Relaxed structures: In5GaSe6

In In5GaSe6, one In atom in 20 (site 2 of 5) was replaced by Al, Si or Pb. All runs used one cell of 48 atoms, in which the atoms and the lattice relaxed.

In5GaSe6 (P3m1), relaxed in r2SCAN+D3(BJ) (our DFT code):
{"group": "P3m1", "cell": {"a": 3.976, "c": 25.135}, "sites": [["Ga", "1b", "1/3", "2/3", 0.666], ["In", "1a", 0, 0, 0.2239], ["In", "1a", 0, 0, 0.3346], ["In", "1b", "1/3", "2/3", 0.562], ["In", "1c", "2/3", "1/3", 0.8854], ["In", "1c", "2/3", "1/3", 0.9961], ["Se", "1a", 0, 0, 0.5109], ["Se", "1a", 0, 0, 0.7083], ["Se", "1b", "1/3", "2/3", 0.0473], ["Se", "1b", "1/3", "2/3", 0.8341], ["Se", "1c", "2/3", "1/3", 0.1726], ["Se", "1c", "2/3", "1/3", 0.3858]]}

In5GaSe6 (P3m1), relaxed in rVV10 (our DFT code):
{"group": "P3m1", "cell": {"a": 4.073, "c": 24.874}, "sites": [["Ga", "1c", "2/3", "1/3", 0.6675], ["In", "1a", 0, 0, 0.2221], ["In", "1a", 0, 0, 0.3361], ["In", "1b", "1/3", "2/3", 0.8839], ["In", "1b", "1/3", "2/3", 0.9979], ["In", "1c", "2/3", "1/3", 0.5602], ["Se", "1a", 0, 0, 0.5079], ["Se", "1a", 0, 0, 0.7111], ["Se", "1b", "1/3", "2/3", 0.1696], ["Se", "1b", "1/3", "2/3", 0.3886], ["Se", "1c", "2/3", "1/3", 0.0504], ["Se", "1c", "2/3", "1/3", 0.8315]]}

In5GaSe6 (P3m1), relaxed in BEEF-vdW (VASP):
{"group": "P3m1", "cell": {"a": 4.081, "c": 26.667}, "sites": [["Ga", "1c", "2/3", "1/3", 0.6641], ["In", "1a", 0, 0, 0.8874], ["In", "1a", 0, 0, 0.9945], ["In", "1b", "1/3", "2/3", 0.2255], ["In", "1b", "1/3", "2/3", 0.3325], ["In", "1c", "2/3", "1/3", 0.5634], ["Se", "1a", 0, 0, 0.1768], ["Se", "1a", 0, 0, 0.3813], ["Se", "1b", "1/3", "2/3", 0.5149], ["Se", "1b", "1/3", "2/3", 0.7047], ["Se", "1c", "2/3", "1/3", 0.0432], ["Se", "1c", "2/3", "1/3", 0.8387]]}

In5GaSe6 (P3m1), relaxed in r2SCAN+rVV10 (our DFT code):
{"group": "P3m1", "cell": {"a": 3.974, "c": 25.075}, "sites": [["Ga", "1c", "2/3", "1/3", 0.666], ["In", "1a", 0, 0, 0.2237], ["In", "1a", 0, 0, 0.3347], ["In", "1b", "1/3", "2/3", 0.8854], ["In", "1b", "1/3", "2/3", 0.9964], ["In", "1c", "2/3", "1/3", 0.5617], ["Se", "1a", 0, 0, 0.5103], ["Se", "1a", 0, 0, 0.7086], ["Se", "1b", "1/3", "2/3", 0.1721], ["Se", "1b", "1/3", "2/3", 0.3862], ["Se", "1c", "2/3", "1/3", 0.0479], ["Se", "1c", "2/3", "1/3", 0.8339]]}

In5GaSe6 (P3m1), relaxed in HSE06+D3(BJ) (our DFT code):
{"group": "P3m1", "cell": {"a": 3.936, "c": 24.446}, "sites": [["Ga", "1b", "1/3", "2/3", 0.6669], ["In", "1a", 0, 0, 0.2226], ["In", "1a", 0, 0, 0.3355], ["In", "1b", "1/3", "2/3", 0.5605], ["In", "1c", "2/3", "1/3", 0.8848], ["In", "1c", "2/3", "1/3", 0.9976], ["Se", "1a", 0, 0, 0.5079], ["Se", "1a", 0, 0, 0.7106], ["Se", "1b", "1/3", "2/3", 0.0503], ["Se", "1b", "1/3", "2/3", 0.832], ["Se", "1c", "2/3", "1/3", 0.1699], ["Se", "1c", "2/3", "1/3", 0.3882]]}

Al substituting for In (site 2 of 5) in In5GaSe6 (P3m1), 1 in 20, relaxed in r2SCAN+D3(BJ) (our DFT code):
{"group": "P3m1", "cell": {"a": 7.929, "c": 25.112}, "sites": [["Al", "1a", 0, 0, 0.9969], ["Ga", "1b", "1/3", "2/3", 0.3337], ["Ga", "3d", 0.3337, 0.1668, 0.3336], ["In", "1a", 0, 0, 0.1045], ["In", "1b", "1/3", "2/3", 0.4379], ["In", "1c", "2/3", "1/3", 0.6658], ["In", "1c", "2/3", "1/3", 0.7766], ["In", "3d", 0.0005, 0.5003, 0.116], ["In", "3d", 0.0063, 0.5031, 0.0054], ["In", "3d", 0.1668, 0.3336, 0.6661], ["In", "3d", 0.1669, 0.3337, 0.7769], ["In", "3d", 0.3336, 0.1668, 0.4377], ["Se", "1a", 0, 0, 0.6147], ["Se", "1a", 0, 0, 0.8283], ["Se", "1b", "1/3", "2/3", 0.1675], ["Se", "1b", "1/3", "2/3", 0.951], ["Se", "1c", "2/3", "1/3", 0.2908], ["Se", "1c", "2/3", "1/3", 0.4893], ["Se", "3d", 0.0002, 0.5001, 0.6144], ["Se", "3d", 0.1666, 0.3331, 0.4892], ["Se", "3d", 0.1667, 0.3334, 0.2913], ["Se", "3d", 0.3214, 0.1607, 0.9559], ["Se", "3d", 0.3234, 0.1617, 0.1636], ["Se", "3d", 0.5003, 0.0006, 0.8285]]}

Al substituting for In (site 2 of 5) in In5GaSe6 (P3m1), 1 in 20, relaxed in rVV10 (our DFT code):
{"group": "P3m1", "cell": {"a": 8.119, "c": 24.876}, "sites": [["Al", "1a", 0, 0, 0.9948], ["Ga", "1b", "1/3", "2/3", 0.3323], ["Ga", "3d", 0.3338, 0.1669, 0.332], ["In", "1a", 0, 0, 0.105], ["In", "1b", "1/3", "2/3", 0.4395], ["In", "1c", "2/3", "1/3", 0.6642], ["In", "1c", "2/3", "1/3", 0.7781], ["In", "3d", 0.0061, 0.503, 0.0041], ["In", "3d", 0.1668, 0.3337, 0.6646], ["In", "3d", 0.167, 0.3339, 0.7785], ["In", "3d", 0.3336, 0.1668, 0.4393], ["In", "3d", 0.5001, 0.0003, 0.1178], ["Se", "1a", 0, 0, 0.612], ["Se", "1a", 0, 0, 0.8309], ["Se", "1b", "1/3", "2/3", 0.1701], ["Se", "1b", "1/3", "2/3", 0.9484], ["Se", "1c", "2/3", "1/3", 0.2878], ["Se", "1c", "2/3", "1/3", 0.4921], ["Se", "3d", 0.0003, 0.5001, 0.6116], ["Se", "3d", 0.1665, 0.333, 0.492], ["Se", "3d", 0.1667, 0.3335, 0.2884], ["Se", "3d", 0.3201, 0.16, 0.9532], ["Se", "3d", 0.3226, 0.1613, 0.1663], ["Se", "3d", 0.5004, 0.0007, 0.8313]]}

Al substituting for In (site 2 of 5) in In5GaSe6 (P3m1), 1 in 20, relaxed in BEEF-vdW (VASP):
{"group": "P3m1", "cell": {"a": 8.134, "c": 26.651}, "sites": [["Al", "1a", 0, 0, 0.9988], ["Ga", "1b", "1/3", "2/3", 0.3354], ["Ga", "3d", 0.3335, 0.1667, 0.3352], ["In", "1a", 0, 0, 0.1021], ["In", "1b", "1/3", "2/3", 0.436], ["In", "1c", "2/3", "1/3", 0.6681], ["In", "1c", "2/3", "1/3", 0.7752], ["In", "3d", 0.0002, 0.5001, 0.1142], ["In", "3d", 0.0072, 0.5036, 0.0074], ["In", "3d", 0.1667, 0.3335, 0.7753], ["In", "3d", 0.1667, 0.3335, 0.6682], ["In", "3d", 0.3335, 0.1667, 0.436], ["Se", "1a", 0, 0, 0.6193], ["Se", "1a", 0, 0, 0.8243], ["Se", "1b", "1/3", "2/3", 0.1631], ["Se", "1b", "1/3", "2/3", 0.9552], ["Se", "1c", "2/3", "1/3", 0.2942], ["Se", "1c", "2/3", "1/3", 0.4849], ["Se", "3d", 0.0001, 0.5, 0.6191], ["Se", "3d", 0.1666, 0.3332, 0.4848], ["Se", "3d", 0.1667, 0.3334, 0.2945], ["Se", "3d", 0.3192, 0.1596, 0.9603], ["Se", "3d", 0.3231, 0.1615, 0.1591], ["Se", "3d", 0.5002, 0.0003, 0.8244]]}

Al substituting for In (site 2 of 5) in In5GaSe6 (P3m1), 1 in 20, relaxed in r2SCAN+rVV10 (our DFT code):
{"group": "P3m1", "cell": {"a": 7.924, "c": 25.064}, "sites": [["Al", "1a", 0, 0, 0.9966], ["Ga", "1b", "1/3", "2/3", 0.3337], ["Ga", "3d", 0.3337, 0.1669, 0.3335], ["In", "1a", 0, 0, 0.1046], ["In", "1b", "1/3", "2/3", 0.438], ["In", "1c", "2/3", "1/3", 0.6656], ["In", "1c", "2/3", "1/3", 0.7766], ["In", "3d", 0.0005, 0.5002, 0.1161], ["In", "3d", 0.0062, 0.5031, 0.0054], ["In", "3d", 0.1668, 0.3336, 0.6659], ["In", "3d", 0.1669, 0.3338, 0.7769], ["In", "3d", 0.3336, 0.1668, 0.4379], ["Se", "1a", 0, 0, 0.6143], ["Se", "1a", 0, 0, 0.8285], ["Se", "1b", "1/3", "2/3", 0.1679], ["Se", "1b", "1/3", "2/3", 0.9507], ["Se", "1c", "2/3", "1/3", 0.2904], ["Se", "1c", "2/3", "1/3", 0.4897], ["Se", "3d", 0.0002, 0.5001, 0.614], ["Se", "3d", 0.1665, 0.3331, 0.4896], ["Se", "3d", 0.1667, 0.3334, 0.291], ["Se", "3d", 0.3217, 0.1608, 0.9554], ["Se", "3d", 0.3233, 0.1617, 0.164], ["Se", "3d", 0.5003, 0.0006, 0.8288]]}

Al substituting for In (site 2 of 5) in In5GaSe6 (P3m1), 1 in 20, relaxed in HSE06+D3(BJ) (our DFT code):
{"group": "P3m1", "cell": {"a": 7.848, "c": 24.438}, "sites": [["Al", "1a", 0, 0, 0.9959], ["Ga", "1b", "1/3", "2/3", 0.3329], ["Ga", "3d", 0.3339, 0.167, 0.3326], ["In", "1a", 0, 0, 0.1055], ["In", "1b", "1/3", "2/3", 0.4393], ["In", "1c", "2/3", "1/3", 0.6647], ["In", "1c", "2/3", "1/3", 0.7775], ["In", "3d", 0.0005, 0.5003, 0.1167], ["In", "3d", 0.0057, 0.5029, 0.004], ["In", "3d", 0.1669, 0.3337, 0.6651], ["In", "3d", 0.167, 0.334, 0.778], ["In", "3d", 0.3338, 0.1669, 0.4391], ["Se", "1a", 0, 0, 0.6123], ["Se", "1a", 0, 0, 0.8307], ["Se", "1b", "1/3", "2/3", 0.1696], ["Se", "1b", "1/3", "2/3", 0.9484], ["Se", "1c", "2/3", "1/3", 0.2882], ["Se", "1c", "2/3", "1/3", 0.4922], ["Se", "3d", 0.0004, 0.5002, 0.6119], ["Se", "3d", 0.1665, 0.3329, 0.492], ["Se", "3d", 0.1667, 0.3334, 0.289], ["Se", "3d", 0.3216, 0.1608, 0.953], ["Se", "3d", 0.3235, 0.1617, 0.1659], ["Se", "3d", 0.5005, 0.0009, 0.8311]]}

Si substituting for In (site 2 of 5) in In5GaSe6 (P3m1), 1 in 20, relaxed in r2SCAN+D3(BJ) (our DFT code):
{"group": "P3m1", "cell": {"a": 7.954, "c": 24.982}, "sites": [["Ga", "1b", "1/3", "2/3", 0.3329], ["Ga", "3d", 0.3339, 0.1669, 0.3328], ["In", "1a", 0, 0, 0.106], ["In", "1b", "1/3", "2/3", 0.4377], ["In", "1c", "2/3", "1/3", 0.6653], ["In", "1c", "2/3", "1/3", 0.7766], ["In", "3d", 0.0088, 0.5044, 0.1152], ["In", "3d", 0.0145, 0.5072, 0.0043], ["In", "3d", 0.167, 0.334, 0.7778], ["In", "3d", 0.167, 0.3341, 0.6662], ["In", "3d", 0.3343, 0.1671, 0.4376], ["Se", "1a", 0, 0, 0.6152], ["Se", "1a", 0, 0, 0.8292], ["Se", "1b", "1/3", "2/3", 0.1704], ["Se", "1b", "1/3", "2/3", 0.9467], ["Se", "1c", "2/3", "1/3", 0.2899], ["Se", "1c", "2/3", "1/3", 0.4896], ["Se", "3d", 0.0005, 0.5003, 0.6145], ["Se", "3d", 0.1665, 0.3329, 0.489], ["Se", "3d", 0.1665, 0.333, 0.2908], ["Se", "3d", 0.3053, 0.1526, 0.9581], ["Se", "3d", 0.3253, 0.1626, 0.1617], ["Se", "3d", 0.5012, 0.0024, 0.8297], ["Si", "1a", 0, 0, 0.9998]]}

Si substituting for In (site 2 of 5) in In5GaSe6 (P3m1), 1 in 20, relaxed in rVV10 (our DFT code):
{"group": "P3m1", "cell": {"a": 8.137, "c": 24.799}, "sites": [["Ga", "1b", "1/3", "2/3", 0.332], ["Ga", "3d", 0.334, 0.167, 0.3315], ["In", "1a", 0, 0, 0.1078], ["In", "1b", "1/3", "2/3", 0.4396], ["In", "1c", "2/3", "1/3", 0.6634], ["In", "1c", "2/3", "1/3", 0.7776], ["In", "3d", 0.006, 0.503, 0.1172], ["In", "3d", 0.0136, 0.5068, 0.003], ["In", "3d", 0.1674, 0.3347, 0.6645], ["In", "3d", 0.1675, 0.3349, 0.779], ["In", "3d", 0.3343, 0.1671, 0.4393], ["Se", "1a", 0, 0, 0.6125], ["Se", "1a", 0, 0, 0.831], ["Se", "1b", "1/3", "2/3", 0.1724], ["Se", "1b", "1/3", "2/3", 0.944], ["Se", "1c", "2/3", "1/3", 0.2869], ["Se", "1c", "2/3", "1/3", 0.4924], ["Se", "3d", 0.0006, 0.5003, 0.6113], ["Se", "3d", 0.1663, 0.3326, 0.4919], ["Se", "3d", 0.1666, 0.3332, 0.2882], ["Se", "3d", 0.3033, 0.1517, 0.9548], ["Se", "3d", 0.3241, 0.1621, 0.1652], ["Se", "3d", 0.5015, 0.0029, 0.8324], ["Si", "1a", 0, 0, 0.9982]]}

Si substituting for In (site 2 of 5) in In5GaSe6 (P3m1), 1 in 20, relaxed in BEEF-vdW (VASP):
{"group": "P3m1", "cell": {"a": 8.168, "c": 26.538}, "sites": [["Ga", "1b", "1/3", "2/3", 0.335], ["Ga", "3d", 0.3336, 0.1668, 0.3348], ["In", "1a", 0, 0, 0.1041], ["In", "1b", "1/3", "2/3", 0.4362], ["In", "1c", "2/3", "1/3", 0.6677], ["In", "1c", "2/3", "1/3", 0.7752], ["In", "3d", 0.0087, 0.5043, 0.1137], ["In", "3d", 0.0153, 0.5077, 0.0059], ["In", "3d", 0.1667, 0.3335, 0.7758], ["In", "3d", 0.1669, 0.3338, 0.6682], ["In", "3d", 0.3338, 0.1669, 0.4361], ["Se", "1a", 0, 0, 0.6196], ["Se", "1a", 0, 0, 0.8248], ["Se", "1b", "1/3", "2/3", 0.1663], ["Se", "1b", "1/3", "2/3", 0.9505], ["Se", "1c", "2/3", "1/3", 0.294], ["Se", "1c", "2/3", "1/3", 0.4851], ["Se", "3d", 0.0002, 0.5001, 0.6192], ["Se", "3d", 0.1666, 0.3331, 0.4848], ["Se", "3d", 0.1666, 0.3333, 0.2945], ["Se", "3d", 0.2992, 0.1496, 0.962], ["Se", "3d", 0.3233, 0.1616, 0.1573], ["Se", "3d", 0.5006, 0.0013, 0.825], ["Si", "1a", 0, 0, 0.0018]]}

Si substituting for In (site 2 of 5) in In5GaSe6 (P3m1), 1 in 20, relaxed in r2SCAN+rVV10 (our DFT code):
{"group": "P3m1", "cell": {"a": 7.947, "c": 24.942}, "sites": [["Ga", "1b", "1/3", "2/3", 0.3329], ["Ga", "3d", 0.3339, 0.1669, 0.3327], ["In", "1a", 0, 0, 0.1061], ["In", "1b", "1/3", "2/3", 0.4379], ["In", "1c", "2/3", "1/3", 0.6651], ["In", "1c", "2/3", "1/3", 0.7766], ["In", "3d", 0.0086, 0.5043, 0.1153], ["In", "3d", 0.0144, 0.5072, 0.0043], ["In", "3d", 0.1671, 0.3341, 0.6661], ["In", "3d", 0.1671, 0.3342, 0.7779], ["In", "3d", 0.3343, 0.1672, 0.4378], ["Se", "1a", 0, 0, 0.6148], ["Se", "1a", 0, 0, 0.8294], ["Se", "1b", "1/3", "2/3", 0.1707], ["Se", "1b", "1/3", "2/3", 0.9464], ["Se", "1c", "2/3", "1/3", 0.2895], ["Se", "1c", "2/3", "1/3", 0.49], ["Se", "3d", 0.0006, 0.5003, 0.614], ["Se", "3d", 0.1664, 0.3329, 0.4895], ["Se", "3d", 0.1665, 0.333, 0.2905], ["Se", "3d", 0.3057, 0.1529, 0.9576], ["Se", "3d", 0.3252, 0.1626, 0.1621], ["Se", "3d", 0.5013, 0.0026, 0.83], ["Si", "1a", 0, 0, 0.9996]]}

Pb substituting for In (site 2 of 5) in In5GaSe6 (P3m1), 1 in 20, spin-polarized, relaxed in r2SCAN+D3(BJ) (our DFT code):
{"group": "P3m1", "cell": {"a": 7.977, "c": 25.198}, "sites": [["Ga", "1b", "1/3", "2/3", 0.3347], ["Ga", "3d", 0.3329, 0.1665, 0.335], ["In", "1a", 0, 0, 0.1236], ["In", "1b", "1/3", "2/3", 0.4386], ["In", "1c", "2/3", "1/3", 0.6652], ["In", "1c", "2/3", "1/3", 0.7758], ["In", "3d", 0.1664, 0.3329, 0.6646], ["In", "3d", 0.1665, 0.333, 0.7751], ["In", "3d", 0.3327, 0.1663, 0.4389], ["In", "3d", 0.5018, 0.0035, 0.1144], ["In", "3d", 0.5022, 0.0045, 0.0032], ["Pb", "1a", 0, 0, 0.0014], ["Se", "1a", 0, 0, 0.6136], ["Se", "1a", 0, 0, 0.8263], ["Se", "1b", "1/3", "2/3", 0.1636], ["Se", "1b", "1/3", "2/3", 0.9543], ["Se", "1c", "2/3", "1/3", 0.2935], ["Se", "1c", "2/3", "1/3", 0.4892], ["Se", "3d", 0.0011, 0.5005, 0.8262], ["Se", "3d", 0.1666, 0.3332, 0.2928], ["Se", "3d", 0.1669, 0.3338, 0.4895], ["Se", "3d", 0.3444, 0.1722, 0.1689], ["Se", "3d", 0.3502, 0.1751, 0.9481], ["Se", "3d", 0.5002, 0.0005, 0.6141]]}

Pb substituting for In (site 2 of 5) in In5GaSe6 (P3m1), 1 in 20, spin-polarized, relaxed in rVV10 (our DFT code):
{"group": "P3m1", "cell": {"a": 8.17, "c": 24.95}, "sites": [["Ga", "1b", "1/3", "2/3", 0.333], ["Ga", "3d", 0.3328, 0.1664, 0.3336], ["In", "1a", 0, 0, 0.1241], ["In", "1b", "1/3", "2/3", 0.4401], ["In", "1c", "2/3", "1/3", 0.6637], ["In", "1c", "2/3", "1/3", 0.7774], ["In", "3d", 0.1664, 0.3328, 0.663], ["In", "3d", 0.1665, 0.333, 0.7766], ["In", "3d", 0.3325, 0.1663, 0.4405], ["In", "3d", 0.5013, 0.0025, 0.1163], ["In", "3d", 0.5014, 0.0028, 0.0021], ["Pb", "1a", 0, 0, 0.9992], ["Se", "1a", 0, 0, 0.6106], ["Se", "1a", 0, 0, 0.8291], ["Se", "1b", "1/3", "2/3", 0.1671], ["Se", "1b", "1/3", "2/3", 0.9511], ["Se", "1c", "2/3", "1/3", 0.2908], ["Se", "1c", "2/3", "1/3", 0.492], ["Se", "3d", 0.0014, 0.5007, 0.8289], ["Se", "3d", 0.1664, 0.3329, 0.2898], ["Se", "3d", 0.1671, 0.3341, 0.4924], ["Se", "3d", 0.3434, 0.1717, 0.1715], ["Se", "3d", 0.3515, 0.1758, 0.9456], ["Se", "3d", 0.5003, 0.0006, 0.6112]]}

Pb substituting for In (site 2 of 5) in In5GaSe6 (P3m1), 1 in 20, spin-polarized, relaxed in BEEF-vdW (VASP):
{"group": "P3m1", "cell": {"a": 8.194, "c": 26.783}, "sites": [["Ga", "1b", "1/3", "2/3", 0.3373], ["Ga", "3d", 0.3332, 0.1666, 0.3376], ["In", "1a", 0, 0, 0.122], ["In", "1b", "1/3", "2/3", 0.4378], ["In", "1c", "2/3", "1/3", 0.6667], ["In", "1c", "2/3", "1/3", 0.7733], ["In", "3d", 0.1666, 0.3331, 0.6663], ["In", "3d", 0.1666, 0.3332, 0.7729], ["In", "3d", 0.333, 0.1665, 0.4379], ["In", "3d", 0.5012, 0.0024, 0.1119], ["In", "3d", 0.5019, 0.0037, 0.0047], ["Pb", "1a", 0, 0, 0.0036], ["Se", "1a", 0, 0, 0.6181], ["Se", "1a", 0, 0, 0.8214], ["Se", "1b", "1/3", "2/3", 0.1589], ["Se", "1b", "1/3", "2/3", 0.958], ["Se", "1c", "2/3", "1/3", 0.2978], ["Se", "1c", "2/3", "1/3", 0.4858], ["Se", "3d", 0.0007, 0.5003, 0.8213], ["Se", "3d", 0.1666, 0.3332, 0.2973], ["Se", "3d", 0.1668, 0.3336, 0.4859], ["Se", "3d", 0.3463, 0.1731, 0.1636], ["Se", "3d", 0.349, 0.1745, 0.9529], ["Se", "3d", 0.5002, 0.0003, 0.6183]]}

Pb substituting for In (site 2 of 5) in In5GaSe6 (P3m1), 1 in 20, spin-polarized, relaxed in r2SCAN+rVV10 (our DFT code):
{"group": "P3m1", "cell": {"a": 7.97, "c": 25.143}, "sites": [["Ga", "1b", "1/3", "2/3", 0.3346], ["Ga", "3d", 0.3329, 0.1664, 0.3349], ["In", "1a", 0, 0, 0.123], ["In", "1b", "1/3", "2/3", 0.4388], ["In", "1c", "2/3", "1/3", 0.6651], ["In", "1c", "2/3", "1/3", 0.7759], ["In", "3d", 0.1664, 0.3328, 0.6645], ["In", "3d", 0.1665, 0.333, 0.7752], ["In", "3d", 0.3326, 0.1663, 0.439], ["In", "3d", 0.5016, 0.0031, 0.1145], ["In", "3d", 0.502, 0.0039, 0.0033], ["Pb", "1a", 0, 0, 0.0009], ["Se", "1a", 0, 0, 0.6132], ["Se", "1a", 0, 0, 0.8267], ["Se", "1b", "1/3", "2/3", 0.1642], ["Se", "1b", "1/3", "2/3", 0.9538], ["Se", "1c", "2/3", "1/3", 0.2932], ["Se", "1c", "2/3", "1/3", 0.4897], ["Se", "3d", 0.0011, 0.5006, 0.8266], ["Se", "3d", 0.1666, 0.3331, 0.2924], ["Se", "3d", 0.1669, 0.3339, 0.49], ["Se", "3d", 0.3438, 0.1719, 0.1691], ["Se", "3d", 0.351, 0.1755, 0.9479], ["Se", "3d", 0.5003, 0.0005, 0.6137]]}
